Computed properties of WSn3S3Se5 (P3m1)

This crystal was modelled from TiSn3S3Se5 (P3m1; itself made from SnSe2 by substitution) by replacing Ti by W.

The geometry is from rev-vdW-DF2 (VASP, 500 eV cutoff) under symmetry constraints. Single-point runs followed with r2SCAN+rVV10 (VASP).

Computing times, on virtual CPUs of a shared server
Method | k-points | One run
rev-vdW-DF2 (VASP) | 9×9×1 | 2.7 min on 8 CPUs
r2SCAN+rVV10 (VASP) | 9×9×1 | 34 min on 2 CPUs
HSE03 (VASP) | 5×5×1 | 4.2 min on 12 CPUs
One run is the wall time to compute the 12-atom cell from scratch, at fixed geometry with those k-points, plus any analysis of its bands, orbitals and charges, which differs between methods.

A machine-learned potential finds that this structure, once disturbed, distorts and gains at least 48 meV per atom. The density of states is a broadened average over interpolated bands, and can be 20% or more from the value at the Fermi level itself. The formation energy's elemental references include the S8 molecule.

Formation energy (eV/atom): rev-vdW-DF2 gives −0.334
Volume per atom (Å³): rev-vdW-DF2 gives 23.65
Density of states within 0.4 eV of E_F (states/eV per atom): rev-vdW-DF2 gives 0.27, r2SCAN+rVV10 gives 0.21

It has no band gap in rev-vdW-DF2.

The crystal is trigonal (P3m1). Its primitive cell in POSCAR format:
WSn3S3Se5
1.0
-1.8437 -3.1933 0
3.6873 0 0
0 0 24.0973
S W Se Sn
3 1 5 3
Direct
0.6667 0.3333 0.9345
0.3333 0.6667 0.5564
0.3333 0.6667 0.3233
0 0 0.503
0.3333 0.6667 0.8115
0.6667 0.3333 0.6741
0.6667 0.3333 0.4391
0.3333 0.6667 0.0651
0.6667 0.3333 0.1926
0 0 0.9965
0 0 0.7428
0 0 0.2611